Orthorhombic InBAl2Sb2As2 from first principles

This crystal was modelled from InGaAl2Sb4 (Pmm2; itself made from InAlSb2 by substitution) by replacing Ga by B, then replacing 50% of the Sb by P in an ordered pattern, then replacing P by As.

How was it computed?
The geometry is from PBEsol (VASP, 520 eV cutoff) under symmetry constraints. Single-point runs followed with LAK (VASP). Values from the machine-learned potential MACE-MPA-0 follow a separate relaxation.

Computing times, on virtual CPUs of a shared server
Method | k-points | One run
PBEsol (VASP) | 10×5×7 | 1.9 min on 2 CPUs
LAK (VASP) | 10×5×7 | 6.8 min on 2 CPUs
MACE-MPA-0 | n/a | under 1 s on 1 CPU
One run is the wall time to compute the 8-atom cell from scratch, at fixed geometry with those k-points, plus any analysis of its bands, orbitals and charges, which differs between methods.

The density of states is a broadened average over interpolated bands, and can be 20% or more from the value at the Fermi level itself.

Where are the atoms?
The crystal is orthorhombic (Pmm2). Its primitive cell in extended XYZ format, in Å:
8
Lattice="4.0451 0 0 0 -8.2478 0 0 0 -5.8242" pbc="T T T"
Al 0 -1.877 -5.689
Al 0 -6.371 -5.689
B 2.023 0 -2.935
In 2.023 -4.124 -3.024
Sb 2.023 -1.783 -1.536
Sb 2.023 -6.465 -1.536
As 0 0 -4.042
As 0 -4.124 -4.67

What does the calculation predict?
Property | Method and value
Band gap (eV) | PBEsol gives 0.00, LAK gives 0.11
Formation energy (eV/atom) | PBEsol gives 0.037, MACE-MPA-0 gives 0.010
Volume per atom (Å³) | PBEsol gives 24.29, MACE-MPA-0 gives 24.93
Bulk modulus (GPa) | MACE-MPA-0 gives 57
Density of states within 0.4 eV of E_F (states/eV per atom) | PBEsol gives 0.08

It has no band gap in PBEsol.

What is known of its stability?
At 0 K, MACE-MPA-0 finds no imaginary vibration in a supercell of 32 atoms. In PBEsol it is unstable against its elements.